Relaxed structures: Ti3Ag3S8

One point defect at a time was put into Ti3Ag3S8: S vacancy (next to 2 Ag and 2 Ti); Ag vacancy (6-fold site); Xe interstitial. The perfect cell has 28 atoms. Its lattice was held, and the atoms relaxed.

A neutral S vacancy (next to 2 Ag and 2 Ti) in Ti3Ag3S8 (R-3m), 28-atom cell, relaxed in r2SCAN:
27
Lattice="-3.5944 -6.2257 0 3.5944 -6.2257 0 -3.5944 -2.0752 12.5701" pbc="T T T"
Ag -0.059 -8.267 0.722
S -0.062 -10.488 1.81
S 1.863 -7.154 1.81
S -1.999 -7.147 1.761
S -0.063 -4.114 1.827
Ti 1.783 -5.18 3.103
Ti -1.863 -5.134 3.175
Ti -0.08 -2.046 3.175
S -1.974 -9.368 4.493
S -3.67 -6.182 4.53
S -0.063 -6.057 4.493
S -1.763 -3.133 4.462
Ag -0.074 -8.258 5.604
Ag -3.507 -10.426 6.219
Ag -3.069 -6.529 6.843
S -3.424 -8.638 8.027
S -1.42 -5.167 8.027
S -0.027 -8.285 8.098
Ti -1.824 -3.098 9.38
Ti -1.782 -9.122 9.631
Ti -0.179 -6.347 9.631
S -5.395 -7.283 10.559
S -3.579 -4.138 10.559
S -3.514 -10.423 10.772
S -1.75 -7.291 10.996
Ag -3.77 -6.125 12.018
Ag -7.134 -8.333 12.491

A neutral S vacancy (next to 2 Ag and 2 Ti) in Ti3Ag3S8 (R-3m), 28-atom cell, relaxed in PBEsol:
27
Lattice="-3.5386 -6.129 0 3.5386 -6.129 0 -3.5386 -2.043 12.4415" pbc="T T T"
Ag -0.053 -8.141 0.732
S -0.068 -10.346 1.746
S -1.979 -7.029 1.703
S 1.849 -7.026 1.746
S -0.056 -4.054 1.814
Ti 1.759 -5.102 3.112
Ti -1.852 -5.046 3.128
Ti -0.095 -2.002 3.128
S -1.767 -3.066 4.421
S -1.937 -9.212 4.463
S -3.608 -6.089 4.511
S -0.068 -5.975 4.463
Ag -0.086 -8.122 5.585
Ag -3.478 -10.25 6.122
Ag -2.996 -6.442 6.782
S -3.382 -8.52 7.914
S -1.389 -5.069 7.914
S -0.022 -8.159 8.012
Ti -1.785 -3.055 9.314
Ti -1.743 -8.996 9.529
Ti -0.158 -6.25 9.529
S -5.292 -7.159 10.493
S -3.524 -4.095 10.493
S -3.474 -10.252 10.702
S -1.743 -7.165 10.882
Ag -3.681 -6.047 11.92
Ag -3.478 -2.078 12.277

A neutral Ag vacancy (6-fold site) in Ti3Ag3S8 (R-3m), 28-atom cell, relaxed in r2SCAN:
{"group": "R-3m", "cell": {"a": 7.189, "c": 37.71}, "sites": [["Ag", "3b", 0, 0, 0.5], ["Ag", "6c", 0, 0, 0.187], ["Ag", "6c", 0, 0, 0.3159], ["S", "6c", 0, 0, 0.1201], ["S", "6c", 0, 0, 0.3811], ["S", "18h", 0.0154, 0.5077, 0.6165], ["S", "18h", 0.0335, 0.5167, 0.1217], ["Ti", "18h", 0.0104, 0.5052, 0.7489]]}

A neutral Ag vacancy (6-fold site) in Ti3Ag3S8 (R-3m), 28-atom cell, relaxed in PBEsol:
{"group": "R-3m", "cell": {"a": 7.077, "c": 37.325}, "sites": [["Ag", "3b", 0, 0, 0.5], ["Ag", "6c", 0, 0, 0.1864], ["Ag", "6c", 0, 0, 0.3159], ["S", "6c", 0, 0, 0.1205], ["S", "6c", 0, 0, 0.3806], ["S", "18h", 0.0139, 0.5069, 0.6171], ["S", "18h", 0.032, 0.516, 0.1217], ["Ti", "18h", 0.0099, 0.505, 0.7488]]}

A neutral Xe interstitial in Ti3Ag3S8 (R-3m), 28-atom cell, relaxed in r2SCAN:
29
Lattice="-3.5944 -6.2257 0 3.5944 -6.2257 0 -3.5944 -2.0752 12.5701" pbc="T T T"
Ag -0.172 -8.248 0.526
S -0.003 -10.503 1.51
S 1.764 -6.983 1.524
S 0.042 -3.936 1.693
S -1.97 -7.332 1.865
Ti -1.763 -5.218 2.778
Ti 1.781 -5.16 2.848
Ti -0.403 -1.798 3.011
S -2.401 -3.006 3.58
S -3.599 -5.961 4.293
S -0.028 -5.713 4.339
Xe -1.53 -9.077 5.171
S -1.292 -2.361 5.194
Ag 0.881 -6.812 6.379
Ag -0.674 -4.377 6.484
Ag -3.344 -6.383 6.821
S 0.297 -8.602 8.121
S -1.631 -11.591 8.165
S -3.314 -8.625 8.175
S -1.562 -5.572 8.37
Ti -5.051 -9.64 9.347
Ti -3.168 -12.816 9.505
Ti -1.51 -9.589 9.537
S -3.293 -10.66 10.776
S -1.423 -7.567 10.791
S -3.319 -4.25 10.785
S -5.213 -7.678 10.86
Ag -3.324 -6.456 11.83
Ag -3.431 -2.345 12.509

A neutral Xe interstitial in Ti3Ag3S8 (R-3m), 28-atom cell, relaxed in PBEsol:
29
Lattice="-3.5386 -6.129 0 3.5386 -6.129 0 -3.5386 -2.043 12.4415" pbc="T T T"
Ag -0.114 -8.203 0.513
S 0.016 -10.405 1.494
S 1.74 -6.971 1.544
S 0.093 -3.954 1.638
S -1.919 -7.298 1.79
Ti -1.668 -5.194 2.709
Ti 1.761 -5.172 2.889
Ti -0.346 -1.863 3.023
S -2.367 -3.033 3.534
S -3.484 -5.951 4.261
S -0.05 -5.663 4.354
Xe -1.542 -9.004 5.047
S -1.306 -2.386 5.191
Ag 0.909 -6.694 6.336
Ag -0.768 -4.374 6.497
Ag -3.238 -6.23 6.691
S -3.261 -8.427 8.016
S 0.261 -8.427 7.984
S -1.548 -11.339 8.053
S -1.656 -5.464 8.417
Ti -3.131 -12.537 9.305
Ti -4.986 -9.373 9.27
Ti -1.549 -9.351 9.394
S -3.253 -10.429 10.644
S -5.162 -7.477 10.737
S -1.371 -7.389 10.715
S -3.284 -4.058 10.738
Ag -3.278 -6.275 11.654
Ag -6.935 -8.365 12.44
